Relaxed structures: BeCN2

In BeCN2, every Be atom was replaced by Mg, Zn or Cd. Each began in the structure of BeCN2, and the atoms and the lattice relaxed within its symmetry.

BeCN2 (I-4m2), relaxed in r2SCAN-L (VASP):
{"group": "I-4m2", "cell": {"a": 2.965, "c": 8.595}, "sites": [["Be", "2a", 0, 0, 0], ["C", "2c", 0, 0.5, 0.25], ["N", "4f", 0, 0.5, 0.1073]]}

MgCN2 (I-4m2), relaxed in r2SCAN (our DFT code):
{"group": "I-4m2", "cell": {"a": 3.435, "c": 9.436}, "sites": [["C", "2c", 0, 0.5, 0.25], ["Mg", "2a", 0, 0, 0], ["N", "4f", 0, 0.5, 0.1204]]}

MgCN2 (I-4m2), relaxed in PBEsol (VASP):
{"group": "I-4m2", "cell": {"a": 3.436, "c": 9.461}, "sites": [["C", "2c", 0, 0.5, 0.25], ["Mg", "2a", 0, 0, 0], ["N", "4f", 0, 0.5, 0.1199]]}

MgCN2 (I-4m2), relaxed in LDA (our DFT code):
{"group": "I-4m2", "cell": {"a": 3.371, "c": 9.434}, "sites": [["C", "2c", 0, 0.5, 0.25], ["Mg", "2a", 0, 0, 0], ["N", "4f", 0, 0.5, 0.1205]]}

MgCN2 (I-4m2), relaxed in r2SCAN-L (VASP):
{"group": "I-4m2", "cell": {"a": 3.413, "c": 9.447}, "sites": [["C", "2c", 0, 0.5, 0.25], ["Mg", "2a", 0, 0, 0], ["N", "4f", 0, 0.5, 0.1199]]}

ZnCN2 (I-4m2), relaxed in PBEsol (VASP):
{"group": "I-4m2", "cell": {"a": 3.345, "c": 9.255}, "sites": [["C", "2c", 0, 0.5, 0.25], ["N", "4f", 0, 0.5, 0.117], ["Zn", "2a", 0, 0, 0]]}

ZnCN2 (I-4m2), relaxed in LDA (our DFT code):
{"group": "I-4m2", "cell": {"a": 3.274, "c": 9.211}, "sites": [["C", "2c", 0, 0.5, 0.25], ["N", "4f", 0, 0.5, 0.1173], ["Zn", "2a", 0, 0, 0]]}

ZnCN2 (I-4m2), relaxed in r2SCAN-L (VASP):
{"group": "I-4m2", "cell": {"a": 3.359, "c": 9.298}, "sites": [["C", "2c", 0, 0.5, 0.25], ["N", "4f", 0, 0.5, 0.1178], ["Zn", "2a", 0, 0, 0]]}

CdCN2 (I-4m2), relaxed in PBEsol (VASP):
{"group": "I-4m2", "cell": {"a": 3.701, "c": 9.726}, "sites": [["C", "2c", 0, 0.5, 0.25], ["Cd", "2a", 0, 0, 0], ["N", "4f", 0, 0.5, 0.1234]]}

CdCN2 (I-4m2), relaxed in LDA (our DFT code):
{"group": "I-4m2", "cell": {"a": 3.6, "c": 9.705}, "sites": [["C", "2c", 0, 0.5, 0.25], ["Cd", "2a", 0, 0, 0], ["N", "4f", 0, 0.5, 0.124]]}

CdCN2 (I-4m2), relaxed in r2SCAN-L (VASP):
{"group": "I-4m2", "cell": {"a": 3.719, "c": 9.809}, "sites": [["C", "2c", 0, 0.5, 0.25], ["Cd", "2a", 0, 0, 0], ["N", "4f", 0, 0.5, 0.1246]]}
